Relaxed structures from a DFT study of Sr on Ga's site in GaN (P63mc)

They can include metastable forms and reference structures, such as a clean host or a free molecule. Learned potentials proposed many of the starting structures, and made any amorphous part.

A periodic cell (Ga35N36Sr, charge -1), relaxed in r2SCAN:
72
Lattice="9.5516 0 0 4.7758 8.2719 0 0 0 10.3689" pbc="T T T"
Sr 9.55 1.833 0.029
N 4.78 4.595 1.942
N 9.554 7.351 1.935
N 3.179 1.834 1.951
N 6.378 1.832 1.951
N 7.971 4.589 1.953
N 11.14 4.589 1.952
N 6.37 7.362 1.953
N 12.739 7.361 1.951
N 9.555 1.837 2.381
Ga 4.778 0.915 2.575
Ga 3.185 3.675 2.576
Ga 6.374 3.674 2.576
Ga 4.779 6.436 2.577
Ga 7.964 6.434 2.576
Ga 11.144 6.434 2.575
Ga 1.614 0.908 2.68
Ga 7.944 0.908 2.68
Ga 9.556 3.696 2.68
N 4.784 0.916 4.525
N 3.197 3.682 4.526
N 6.371 3.68 4.527
N 4.783 6.432 4.527
N 7.969 6.437 4.526
N 11.147 6.439 4.525
N 1.634 0.904 4.624
N 7.936 0.904 4.623
N 9.56 3.717 4.624
Ga 6.353 1.849 5.187
Ga 9.56 1.842 5.176
Ga 3.215 1.851 5.187
Ga 4.784 4.599 5.181
Ga 7.949 4.611 5.188
Ga 11.171 4.614 5.188
Ga 6.378 7.333 5.188
Ga 12.738 7.333 5.187
Ga 9.558 7.355 5.181
N 3.214 1.856 7.112
N 6.341 1.856 7.112
N 4.78 4.595 7.135
N 7.933 4.608 7.114
N 11.178 4.607 7.113
N 6.369 7.318 7.114
N 12.74 7.316 7.112
N 9.554 7.351 7.135
N 9.553 1.835 7.162
Ga 1.637 0.895 7.725
Ga 7.918 0.892 7.721
Ga 9.556 3.722 7.726
Ga 4.777 0.921 7.791
Ga 3.189 3.676 7.778
Ga 6.371 3.675 7.778
Ga 4.779 6.433 7.778
Ga 7.96 6.43 7.791
Ga 11.149 6.429 7.791
N 1.882 0.764 9.584
N 7.684 0.758 9.583
N 9.564 4.003 9.584
N 4.782 0.921 9.731
N 3.194 3.68 9.734
N 6.38 3.676 9.735
N 4.784 6.442 9.734
N 7.966 6.434 9.73
N 11.15 6.433 9.732
Ga 9.558 7.354 10.342
Ga 3.219 1.823 10.352
Ga 6.345 1.82 10.352
Ga 4.786 4.6 10.36
Ga 7.974 4.632 10.353
Ga 11.149 4.63 10.352
Ga 6.41 7.343 10.352
Ga 12.709 7.34 10.352

A periodic cell (Ga35N36Sr, charge +1, atomic moments summing to 1.6 μB), relaxed in r2SCAN:
72
Lattice="9.5516 0 0 4.7758 8.2719 0 0 0 10.3689" pbc="T T T"
Ga 3.252 1.856 0.027
Ga 6.303 1.851 0.025
Ga 4.785 4.601 0.004
Ga 7.926 4.648 0.026
Ga 11.197 4.647 0.026
Ga 6.397 7.304 0.027
Ga 12.716 7.292 0.026
Ga 9.558 7.358 0
N 4.781 4.595 1.945
N 9.555 7.351 1.942
N 3.184 1.835 1.964
N 6.376 1.834 1.962
N 7.971 4.59 1.963
N 11.143 4.59 1.963
N 6.373 7.356 1.964
N 12.739 7.355 1.963
N 9.557 1.83 2.245
Ga 4.779 0.91 2.597
Ga 3.193 3.677 2.598
Ga 6.369 3.677 2.598
Ga 4.781 6.43 2.599
Ga 7.97 6.435 2.598
Ga 11.14 6.435 2.596
Ga 1.609 0.911 2.668
Ga 7.954 0.911 2.668
Ga 9.558 3.681 2.666
N 4.785 0.916 4.536
N 3.2 3.684 4.537
N 6.37 3.682 4.538
N 4.785 6.43 4.538
N 7.971 6.436 4.537
N 11.147 6.439 4.536
N 1.62 0.911 4.615
N 7.951 0.911 4.616
N 9.561 3.696 4.615
Ga 9.561 1.838 5.189
Ga 3.213 1.852 5.176
Ga 6.356 1.851 5.176
Ga 4.785 4.599 5.188
Ga 7.95 4.608 5.176
Ga 11.172 4.61 5.173
Ga 6.377 7.334 5.179
Ga 12.742 7.332 5.176
Ga 9.558 7.355 5.181
N 3.212 1.857 7.112
N 6.345 1.856 7.114
N 4.78 4.595 7.144
N 7.937 4.606 7.116
N 11.175 4.606 7.112
N 6.368 7.321 7.117
N 12.742 7.319 7.114
N 9.555 7.352 7.134
N 9.553 1.833 7.218
Ga 1.658 0.883 7.693
Ga 7.899 0.881 7.686
Ga 9.557 3.741 7.681
Ga 4.778 0.919 7.76
Ga 3.192 3.678 7.767
Ga 6.368 3.677 7.767
Ga 4.78 6.429 7.769
Ga 7.963 6.432 7.758
Ga 11.146 6.431 7.759
N 1.935 0.74 9.6
N 7.614 0.721 9.596
N 9.566 4.075 9.589
N 4.778 0.907 9.712
N 3.191 3.679 9.731
N 6.383 3.674 9.732
N 4.783 6.447 9.733
N 7.979 6.444 9.712
N 11.134 6.442 9.711
Sr 9.536 1.839 10.273

A periodic cell (Ga35N36Sr, atomic moments summing to 0.8 μB), relaxed in r2SCAN:
72
Lattice="9.5516 0 0 4.7758 8.2719 0 0 0 10.3689" pbc="T T T"
Ga 3.233 1.863 0.015
Ga 6.287 1.861 0.023
Ga 7.987 4.628 0.01
Ga 11.164 4.61 0.011
Ga 6.43 7.336 0.011
Ga 12.696 7.278 0.019
N 4.791 4.608 1.944
N 9.56 7.357 1.939
N 3.195 1.848 1.963
N 6.379 1.843 1.962
N 7.978 4.598 1.964
N 11.154 4.599 1.964
N 6.381 7.369 1.962
N 12.743 7.365 1.96
N 9.561 1.843 2.231
Ga 4.781 0.915 2.59
Ga 3.199 3.688 2.592
Ga 6.381 3.689 2.591
Ga 4.791 6.444 2.59
Ga 7.973 6.439 2.592
Ga 11.143 6.437 2.59
Ga 1.607 0.93 2.657
Ga 7.966 0.925 2.664
Ga 9.566 3.682 2.654
N 4.783 0.916 4.531
N 3.205 3.691 4.535
N 6.374 3.689 4.535
N 4.788 6.436 4.535
N 7.972 6.44 4.538
N 11.145 6.44 4.533
N 1.619 0.919 4.611
N 7.95 0.915 4.613
N 9.564 3.697 4.611
Ga 9.561 1.843 5.204
Ga 3.212 1.857 5.175
Ga 6.352 1.856 5.168
Ga 4.788 4.605 5.19
Ga 7.96 4.609 5.186
Ga 11.169 4.608 5.181
Ga 6.381 7.344 5.184
Ga 12.74 7.333 5.171
Ga 9.559 7.357 5.186
N 3.208 1.863 7.108
N 6.33 1.861 7.103
N 4.785 4.602 7.146
N 7.946 4.602 7.121
N 11.172 4.595 7.114
N 6.374 7.327 7.12
N 12.734 7.307 7.107
N 9.555 7.351 7.139
N 9.54 1.821 7.216
Ga 1.657 0.893 7.721
Ga 7.88 0.874 7.665
Ga 9.561 3.73 7.744
Ga 4.766 0.921 7.772
Ga 3.194 3.682 7.779
Ga 6.375 3.68 7.774
Ga 4.783 6.439 7.773
Ga 7.963 6.426 7.783
Ga 11.141 6.416 7.776
N 7.537 0.69 9.565
N 1.923 0.78 9.608
N 9.584 3.956 9.628
N 4.772 0.911 9.719
N 3.215 3.697 9.737
N 6.392 3.681 9.736
N 7.971 6.426 9.727
N 11.134 6.421 9.722
N 4.79 6.474 9.736
Sr 9.471 1.726 10.243
Ga 4.801 4.621 10.367
Ga 9.552 7.348 10.355

A periodic cell (Ga69N70Sr, charge -1), relaxed in r2SCAN:
140
Lattice="9.5516 5.5146 -5.1844 3.1839 11.0292 5.1844 11.1435 -2.7573 5.1844" pbc="T T T"
N 7.953 4.596 -3.233
N 11.142 4.6 -3.23
N 9.552 7.354 -2.839
Ga 6.367 3.671 -2.591
Ga 9.549 3.688 -2.599
Ga 7.937 6.422 -2.519
Ga 11.164 6.422 -2.514
N 18.783 3.491 -0.769
N 6.367 3.673 -0.635
N 9.539 3.685 -0.642
N 12.706 3.675 -0.648
N 15.83 3.671 -0.643
N 7.925 6.414 -0.572
N 11.181 6.41 -0.565
N 14.33 6.439 -0.632
N 9.551 9.234 -0.565
N 12.728 9.186 -0.634
N 11.151 11.947 -0.632
Ga 3.259 1.812 -0.009
Ga 6.409 1.842 0.012
Ga 9.557 1.847 -0.014
Ga 12.747 1.843 -0.018
Ga 4.773 4.594 0.002
Ga 7.949 4.587 0.027
Ga 11.131 4.578 0.027
Ga 14.281 4.599 0
Ga 17.435 4.565 -0.016
Ga 6.355 7.348 0.027
Ga 9.552 7.353 -0.041
Ga 12.748 7.357 0.026
Ga 15.927 7.352 0.003
Ga 7.94 10.108 0.027
Ga 11.154 10.118 0.026
Ga 14.315 10.103 0.006
Ga 12.739 12.874 0.003
N 4.767 -0.916 1.947
N 9.527 1.856 1.922
N 12.765 1.859 1.918
N 14.323 4.604 1.949
N 9.551 7.353 1.938
N 9.557 12.86 1.949
N 3.185 1.835 1.959
N 6.37 1.845 1.964
N 15.926 1.842 1.953
N 1.59 4.599 1.96
N 4.773 4.595 1.958
N 7.952 4.593 1.972
N 11.138 4.584 1.974
N 17.507 4.591 1.952
N 6.361 7.349 1.972
N 12.743 7.36 1.974
N 15.925 7.359 1.957
N 19.106 7.35 1.954
N 7.947 10.112 1.974
N 11.153 10.114 1.974
N 14.327 10.111 1.959
N 17.506 10.114 1.96
N 12.743 12.87 1.957
N 15.92 12.861 1.96
Ga 4.778 0.919 2.597
Ga 7.964 0.916 2.591
Ga 14.33 0.921 2.587
Ga 11.148 0.986 2.561
Ga 3.176 3.673 2.591
Ga 6.363 3.678 2.605
Ga 9.541 3.675 2.613
Ga 12.74 3.68 2.607
Ga 15.913 3.68 2.593
Ga 4.775 6.43 2.605
Ga 7.965 6.438 2.591
Ga 11.137 6.434 2.583
Ga 14.335 6.435 2.593
Ga 17.519 6.426 2.585
Ga 6.361 9.185 2.613
Ga 9.548 9.186 2.584
Ga 12.742 9.195 2.612
Ga 15.918 9.195 2.603
Ga 19.103 9.187 2.586
Ga 14.33 11.946 2.603
Ga 7.965 11.951 2.607
Ga 11.148 11.956 2.593
Ga 17.518 11.953 2.592
Ga 15.915 14.708 2.586
Ga 20.695 6.459 2.671
N 11.15 1.282 4.419
N 5.095 11.771 4.418
N 7.965 0.915 4.548
N 14.325 0.917 4.546
N 15.917 3.676 4.55
N 7.964 6.435 4.547
N 11.144 6.442 4.534
N 14.345 6.45 4.534
N 17.514 6.418 4.542
N 3.185 9.197 4.548
N 9.559 9.185 4.535
N 19.089 9.165 4.536
N 17.511 11.947 4.533
N 20.647 11.873 4.541
N 11.167 11.954 4.535
N 6.358 3.679 4.556
N 9.514 3.741 4.556
N 12.776 3.753 4.553
N 4.774 6.423 4.557
N 6.406 9.125 4.556
N 12.746 9.196 4.561
N 15.917 9.198 4.556
N 8.047 11.944 4.553
N 14.334 11.942 4.556
Sr 11.141 -0.922 5.174
Ga 9.544 1.905 5.175
Ga 12.75 1.915 5.176
Ga 7.938 4.617 5.193
Ga 11.143 4.606 5.176
Ga 14.352 4.629 5.196
Ga 6.376 7.324 5.193
Ga 12.741 7.344 5.164
Ga 9.556 7.355 5.18
Ga 15.93 7.352 5.17
Ga 4.831 10.07 5.175
Ga 7.969 10.104 5.176
Ga 11.139 10.118 5.164
Ga 14.33 10.112 5.227
Ga 17.522 10.117 5.166
Ga 20.676 10.068 5.185
Ga 22.223 12.816 5.169
Ga 19.096 12.864 5.179
N 11.142 4.587 7.131
N 14.334 4.595 7.148
N 12.732 7.318 7.1
N 15.922 7.324 7.106
N 9.555 7.355 7.132
N 11.112 10.125 7.1
N 17.544 10.126 7.103
N 14.328 10.111 7.199
Ga 12.675 9.157 7.741
Ga 15.979 9.162 7.745
Ga 12.736 3.68 7.781
Ga 11.141 6.423 7.778
Ga 14.327 6.44 7.775
Ga 9.541 9.194 7.778

A periodic cell (Ga69N70Sr, charge +1, atomic moments summing to 1.6 μB), relaxed in r2SCAN:
140
Lattice="9.5516 5.5146 -5.1844 3.1839 11.0292 5.1844 11.1435 -2.7573 5.1844" pbc="T T T"
N 7.952 4.592 -3.224
N 11.141 4.596 -3.223
N 9.553 7.35 -2.993
Ga 6.364 3.67 -2.58
Ga 9.549 3.68 -2.586
Ga 7.954 6.429 -2.54
Ga 11.151 6.43 -2.537
N 18.744 3.47 -0.767
N 6.365 3.673 -0.629
N 9.541 3.683 -0.636
N 12.714 3.676 -0.64
N 15.843 3.665 -0.643
N 7.94 6.422 -0.596
N 11.168 6.419 -0.59
N 14.329 6.437 -0.626
N 9.553 9.217 -0.59
N 12.732 9.188 -0.625
N 11.15 11.946 -0.625
Ga 3.284 1.839 0.027
Ga 6.404 1.845 0.016
Ga 9.549 1.848 -0.018
Ga 12.747 1.844 -0.019
Ga 4.784 4.598 0.015
Ga 7.951 4.594 0.019
Ga 11.131 4.589 0.018
Ga 14.282 4.605 0.008
Ga 17.403 4.591 0.02
Ga 6.363 7.346 0.021
Ga 9.553 7.352 -0.014
Ga 12.74 7.358 0.025
Ga 15.915 7.358 0.01
Ga 7.949 10.102 0.021
Ga 11.152 10.111 0.026
Ga 14.318 10.105 0.015
Ga 12.741 12.863 0.011
N 9.522 1.861 1.93
N 12.764 1.86 1.929
N 9.55 7.352 1.949
N 4.763 -0.914 1.951
N 3.188 1.839 1.968
N 6.365 1.843 1.967
N 15.923 1.841 1.959
N 1.594 4.599 1.969
N 4.772 4.594 1.964
N 7.948 4.597 1.965
N 11.14 4.59 1.967
N 14.329 4.603 1.955
N 17.505 4.592 1.96
N 6.362 7.344 1.966
N 19.103 7.35 1.962
N 12.742 7.359 1.974
N 15.925 7.358 1.962
N 7.952 10.11 1.968
N 11.151 10.113 1.975
N 14.329 10.111 1.968
N 17.508 10.11 1.966
N 9.558 12.865 1.955
N 12.743 12.869 1.963
N 15.919 12.863 1.966
Ga 11.143 1.003 2.509
Ga 4.778 0.917 2.608
Ga 7.952 0.922 2.589
Ga 14.335 0.922 2.589
Ga 3.184 3.675 2.611
Ga 6.363 3.68 2.608
Ga 9.538 3.694 2.597
Ga 12.741 3.693 2.595
Ga 15.912 3.676 2.605
Ga 4.776 6.429 2.609
Ga 7.962 6.437 2.594
Ga 11.14 6.437 2.587
Ga 14.333 6.436 2.594
Ga 17.511 6.429 2.599
Ga 20.697 6.437 2.649
Ga 6.374 9.173 2.603
Ga 9.552 9.187 2.589
Ga 12.742 9.195 2.611
Ga 15.917 9.195 2.609
Ga 19.102 9.19 2.597
Ga 7.976 11.945 2.6
Ga 14.33 11.944 2.609
Ga 11.148 11.952 2.595
Ga 17.515 11.95 2.594
Ga 15.916 14.705 2.596
N 11.149 1.34 4.417
N 5.117 11.76 4.429
N 9.526 3.735 4.548
N 12.761 3.738 4.547
N 7.965 6.435 4.549
N 11.142 6.44 4.54
N 14.338 6.44 4.54
N 17.513 6.421 4.548
N 9.556 9.184 4.54
N 19.095 9.171 4.544
N 8.028 11.941 4.549
N 17.511 11.945 4.54
N 20.651 11.888 4.542
N 11.157 11.952 4.541
N 7.968 0.911 4.551
N 14.324 0.916 4.551
N 6.362 3.678 4.56
N 15.917 3.674 4.556
N 4.776 6.426 4.56
N 6.403 9.139 4.551
N 3.183 9.2 4.552
N 12.745 9.195 4.573
N 15.915 9.195 4.57
N 14.332 11.94 4.572
Sr 11.129 -0.913 5.023
Ga 9.495 1.926 5.21
Ga 12.798 1.926 5.216
Ga 7.933 4.617 5.2
Ga 11.142 4.613 5.185
Ga 14.354 4.622 5.203
Ga 6.374 7.322 5.2
Ga 12.738 7.341 5.161
Ga 15.927 7.346 5.17
Ga 9.554 7.355 5.184
Ga 4.823 10.034 5.208
Ga 7.971 10.102 5.184
Ga 11.134 10.117 5.16
Ga 14.329 10.109 5.222
Ga 17.523 10.114 5.168
Ga 20.683 10.067 5.195
Ga 22.234 12.778 5.206
Ga 19.092 12.86 5.19
N 11.142 4.583 7.136
N 12.73 7.314 7.109
N 15.923 7.32 7.116
N 9.553 7.353 7.137
N 11.105 10.125 7.108
N 17.544 10.124 7.114
N 14.33 4.592 7.151
N 14.324 10.109 7.239
Ga 12.653 9.145 7.698
Ga 15.995 9.149 7.712
Ga 12.735 3.68 7.794
Ga 11.131 6.416 7.774
Ga 14.327 6.428 7.777
Ga 9.528 9.19 7.773

A periodic cell (Ga69N70Sr, atomic moments summing to 0.8 μB), relaxed in r2SCAN:
140
Lattice="9.5516 5.5146 -5.1844 3.1839 11.0292 5.1844 11.1435 -2.7573 5.1844" pbc="T T T"
N 7.952 4.596 -3.229
N 11.141 4.6 -3.226
N 9.553 7.354 -2.956
Ga 6.36 3.671 -2.58
Ga 9.552 3.683 -2.59
Ga 7.952 6.432 -2.526
Ga 11.156 6.436 -2.536
N 18.655 3.426 -0.803
N 6.37 3.676 -0.631
N 9.54 3.682 -0.639
N 12.706 3.673 -0.643
N 15.824 3.661 -0.648
N 7.939 6.422 -0.585
N 11.17 6.418 -0.584
N 14.329 6.437 -0.627
N 9.552 9.22 -0.585
N 12.733 9.19 -0.628
N 11.15 11.95 -0.626
Ga 3.267 1.832 0.01
Ga 6.409 1.845 0.014
Ga 9.556 1.845 -0.009
Ga 12.741 1.841 -0.012
Ga 4.778 4.597 0.011
Ga 7.953 4.591 0.025
Ga 11.128 4.587 0.022
Ga 14.268 4.605 0.009
Ga 17.372 4.601 0.018
Ga 6.359 7.348 0.024
Ga 9.555 7.356 -0.013
Ga 12.741 7.36 0.023
Ga 15.921 7.359 0.007
Ga 7.946 10.102 0.02
Ga 11.151 10.113 0.023
Ga 14.32 10.106 0.01
Ga 12.742 12.869 0.007
N 4.759 -0.913 1.948
N 9.53 1.85 1.933
N 12.757 1.851 1.927
N 3.191 1.841 1.966
N 6.37 1.843 1.967
N 15.921 1.839 1.955
N 1.596 4.601 1.967
N 4.776 4.597 1.963
N 7.954 4.593 1.969
N 11.139 4.583 1.971
N 14.325 4.599 1.954
N 17.504 4.591 1.958
N 6.364 7.346 1.969
N 19.103 7.349 1.96
N 9.551 7.351 1.95
N 12.741 7.358 1.974
N 15.923 7.357 1.96
N 7.95 10.112 1.969
N 11.15 10.114 1.974
N 14.328 10.111 1.963
N 17.506 10.11 1.964
N 9.556 12.865 1.953
N 12.743 12.871 1.959
N 15.917 12.863 1.963
Ga 4.777 0.921 2.603
Ga 7.959 0.921 2.591
Ga 14.326 0.92 2.595
Ga 11.146 0.99 2.576
Ga 3.182 3.677 2.602
Ga 6.365 3.679 2.606
Ga 9.541 3.677 2.61
Ga 12.739 3.678 2.61
Ga 15.909 3.673 2.605
Ga 4.776 6.431 2.606
Ga 7.962 6.433 2.595
Ga 11.14 6.43 2.588
Ga 14.333 6.433 2.595
Ga 17.516 6.434 2.595
Ga 20.7 6.444 2.643
Ga 6.368 9.179 2.605
Ga 9.549 9.188 2.587
Ga 12.741 9.195 2.609
Ga 15.916 9.194 2.607
Ga 19.1 9.183 2.591
Ga 7.967 11.949 2.61
Ga 14.329 11.945 2.608
Ga 17.512 11.948 2.591
Ga 11.148 11.956 2.594
Ga 15.912 14.707 2.593
N 5.098 11.786 4.434
N 11.156 1.216 4.457
N 7.963 6.43 4.549
N 11.139 6.432 4.538
N 14.34 6.442 4.538
N 17.512 6.42 4.546
N 3.182 9.212 4.55
N 9.553 9.184 4.537
N 19.089 9.167 4.54
N 17.504 11.943 4.535
N 20.635 11.876 4.534
N 11.166 11.954 4.538
N 7.967 0.91 4.551
N 14.333 0.92 4.551
N 6.362 3.678 4.558
N 9.523 3.722 4.555
N 12.77 3.732 4.555
N 15.919 3.676 4.554
N 4.775 6.429 4.558
N 6.403 9.134 4.552
N 12.742 9.193 4.568
N 15.913 9.195 4.565
N 8.043 11.948 4.555
N 14.332 11.938 4.564
Sr 11.05 -1.03 5.059
Ga 9.551 1.893 5.191
Ga 12.754 1.894 5.193
Ga 7.945 4.608 5.196
Ga 11.146 4.594 5.178
Ga 14.346 4.618 5.198
Ga 6.377 7.323 5.197
Ga 12.735 7.335 5.154
Ga 15.925 7.347 5.172
Ga 9.554 7.351 5.178
Ga 4.837 10.066 5.193
Ga 7.968 10.111 5.178
Ga 11.131 10.119 5.153
Ga 14.327 10.109 5.228
Ga 17.519 10.113 5.168
Ga 20.675 10.057 5.192
Ga 22.215 12.749 5.202
Ga 19.079 12.855 5.188
N 11.14 4.578 7.132
N 12.722 7.306 7.102
N 15.921 7.323 7.114
N 9.549 7.352 7.132
N 11.095 10.124 7.099
N 17.541 10.124 7.108
N 14.331 4.595 7.151
N 14.313 10.096 7.227
Ga 12.648 9.143 7.667
Ga 15.991 9.156 7.737
Ga 12.737 3.675 7.787
Ga 11.124 6.407 7.765
Ga 14.327 6.432 7.773
Ga 9.52 9.188 7.768

A periodic cell (Ga35N36Sr, charge +1, net moment 2 μB), relaxed in HSE06:
72
Lattice="9.5516 0 0 4.7758 8.2719 0 0 0 10.3689" pbc="T T T"
Ga 6.31 1.845 0.033
Ga 3.26 1.859 0.04
Ga 4.783 4.6 0.004
Ga 7.907 4.649 0.042
Ga 11.209 4.649 0.043
Ga 6.396 7.288 0.036
Ga 12.714 7.299 0.03
Ga 9.562 7.356 0.002
N 4.779 4.594 1.944
N 9.554 7.35 1.945
N 3.183 1.836 1.97
N 6.37 1.835 1.967
N 7.965 4.591 1.97
N 11.143 4.59 1.971
N 6.37 7.355 1.967
N 12.738 7.353 1.965
N 9.553 1.836 2.192
Ga 4.778 0.909 2.601
Ga 3.192 3.677 2.601
Ga 6.364 3.675 2.599
Ga 4.777 6.428 2.598
Ga 7.969 6.437 2.602
Ga 11.14 6.437 2.601
Ga 1.592 0.92 2.661
Ga 7.962 0.918 2.658
Ga 9.554 3.671 2.663
N 4.784 0.915 4.539
N 3.199 3.683 4.54
N 6.37 3.683 4.539
N 4.784 6.429 4.539
N 7.973 6.439 4.54
N 11.147 6.439 4.539
N 1.616 0.913 4.612
N 7.952 0.913 4.61
N 9.56 3.697 4.614
Ga 3.211 1.849 5.173
Ga 6.357 1.85 5.173
Ga 9.558 1.839 5.185
Ga 4.784 4.599 5.187
Ga 7.949 4.61 5.173
Ga 11.17 4.61 5.173
Ga 6.377 7.335 5.174
Ga 12.742 7.335 5.174
Ga 9.561 7.356 5.181
N 3.215 1.855 7.113
N 6.345 1.855 7.112
N 4.78 4.595 7.147
N 7.935 4.607 7.115
N 11.175 4.608 7.114
N 6.37 7.32 7.115
N 12.742 7.321 7.113
N 9.556 7.351 7.137
N 9.554 1.834 7.237
Ga 1.662 0.882 7.672
Ga 7.895 0.879 7.689
Ga 9.556 3.745 7.658
Ga 4.782 0.919 7.762
Ga 3.192 3.677 7.766
Ga 6.367 3.675 7.767
Ga 4.778 6.43 7.768
Ga 7.964 6.433 7.759
Ga 11.149 6.434 7.762
N 1.942 0.733 9.601
N 7.642 0.739 9.611
N 9.562 4.077 9.596
N 4.775 0.906 9.717
N 3.185 3.674 9.733
N 6.38 3.67 9.735
N 4.78 6.447 9.735
N 7.981 6.438 9.717
N 11.134 6.432 9.718
Sr 9.559 1.84 10.211

A periodic cell (Ga35N36Sr, charge -1), relaxed in HSE06:
72
Lattice="9.5516 0 0 4.7758 8.2719 0 0 0 10.3689" pbc="T T T"
Sr 9.548 1.832 0.019
N 4.78 4.595 1.943
N 9.554 7.351 1.938
N 3.177 1.833 1.952
N 6.381 1.833 1.951
N 7.972 4.587 1.954
N 11.14 4.587 1.952
N 6.37 7.363 1.954
N 12.74 7.362 1.952
N 9.554 1.837 2.349
Ga 4.779 0.917 2.574
Ga 3.186 3.674 2.577
Ga 6.374 3.674 2.578
Ga 4.78 6.437 2.578
Ga 7.964 6.433 2.577
Ga 11.146 6.433 2.575
Ga 1.61 0.91 2.679
Ga 7.948 0.909 2.678
Ga 9.556 3.692 2.679
N 4.783 0.915 4.525
N 3.198 3.683 4.528
N 6.373 3.682 4.529
N 4.785 6.433 4.529
N 7.972 6.44 4.527
N 11.146 6.439 4.526
N 1.636 0.902 4.622
N 7.931 0.901 4.621
N 9.561 3.72 4.622
Ga 3.215 1.85 5.187
Ga 6.352 1.849 5.187
Ga 9.559 1.841 5.163
Ga 4.785 4.599 5.181
Ga 7.951 4.614 5.189
Ga 11.17 4.614 5.188
Ga 6.381 7.333 5.189
Ga 12.738 7.332 5.187
Ga 9.56 7.356 5.184
N 3.215 1.857 7.113
N 6.341 1.856 7.113
N 4.78 4.595 7.136
N 7.934 4.608 7.116
N 11.178 4.607 7.114
N 6.369 7.319 7.116
N 12.74 7.316 7.113
N 9.555 7.351 7.138
N 9.553 1.835 7.156
Ga 1.637 0.897 7.727
Ga 7.919 0.893 7.724
Ga 9.557 3.721 7.728
Ga 4.778 0.921 7.793
Ga 3.189 3.676 7.778
Ga 6.371 3.675 7.778
Ga 4.779 6.433 7.777
Ga 7.96 6.43 7.793
Ga 11.149 6.429 7.793
N 1.857 0.776 9.591
N 7.709 0.773 9.591
N 9.562 3.975 9.591
N 4.78 0.924 9.735
N 3.192 3.679 9.736
N 6.381 3.674 9.735
N 4.782 6.444 9.735
N 7.963 6.433 9.734
N 11.152 6.432 9.735
Ga 3.214 1.819 10.35
Ga 6.348 1.815 10.35
Ga 9.558 7.354 10.342
Ga 4.786 4.6 10.359
Ga 7.976 4.631 10.351
Ga 11.144 4.628 10.35
Ga 6.409 7.347 10.351
Ga 12.707 7.344 10.35

A periodic cell (Ga35N36Sr, net moment 1 μB), relaxed in HSE06:
72
Lattice="9.5516 0 0 4.7758 8.2719 0 0 0 10.3689" pbc="T T T"
Ga 3.224 1.851 0.009
Ga 6.28 1.877 0.037
Ga 4.799 4.618 -0.001
Ga 7.995 4.629 0.007
Ga 11.157 4.605 0.006
Ga 6.435 7.345 0.006
Ga 12.703 7.259 0.03
N 4.792 4.608 1.946
N 9.562 7.357 1.943
N 3.197 1.847 1.962
N 6.384 1.844 1.97
N 7.979 4.597 1.965
N 11.155 4.599 1.963
N 6.382 7.368 1.962
N 12.746 7.368 1.966
N 9.563 1.842 2.24
Ga 4.781 0.917 2.593
Ga 3.199 3.687 2.589
Ga 6.384 3.693 2.594
Ga 4.796 6.444 2.591
Ga 7.973 6.438 2.592
Ga 11.144 6.435 2.594
Ga 1.61 0.928 2.658
Ga 7.969 0.926 2.678
Ga 9.567 3.683 2.655
N 4.786 0.919 4.536
N 3.206 3.691 4.536
N 6.378 3.69 4.539
N 4.791 6.439 4.537
N 7.977 6.441 4.538
N 11.149 6.44 4.537
N 1.626 0.916 4.612
N 7.949 0.913 4.622
N 9.566 3.702 4.611
Ga 9.567 1.845 5.193
Ga 3.212 1.857 5.179
Ga 6.353 1.858 5.174
Ga 4.79 4.606 5.186
Ga 7.965 4.612 5.188
Ga 11.17 4.607 5.184
Ga 6.387 7.345 5.185
Ga 12.743 7.332 5.176
Ga 9.562 7.358 5.186
N 3.212 1.863 7.111
N 6.331 1.861 7.111
N 4.785 4.602 7.144
N 7.946 4.604 7.123
N 11.175 4.598 7.117
N 6.374 7.327 7.12
N 12.735 7.31 7.113
N 9.555 7.352 7.14
N 9.545 1.823 7.212
Ga 7.893 0.882 7.643
Ga 1.66 0.892 7.733
Ga 9.562 3.73 7.749
Ga 4.766 0.92 7.775
Ga 3.196 3.682 7.781
Ga 6.375 3.685 7.775
Ga 4.787 6.438 7.773
Ga 7.962 6.428 7.786
Ga 11.14 6.418 7.777
N 7.544 0.695 9.568
N 1.889 0.793 9.617
N 9.58 3.93 9.632
N 4.789 0.911 9.724
N 3.214 3.693 9.738
N 6.394 3.684 9.737
N 7.972 6.424 9.73
N 11.139 6.426 9.726
N 4.792 6.473 9.737
Sr 9.462 1.728 10.272
Ga 9.55 7.346 10.358
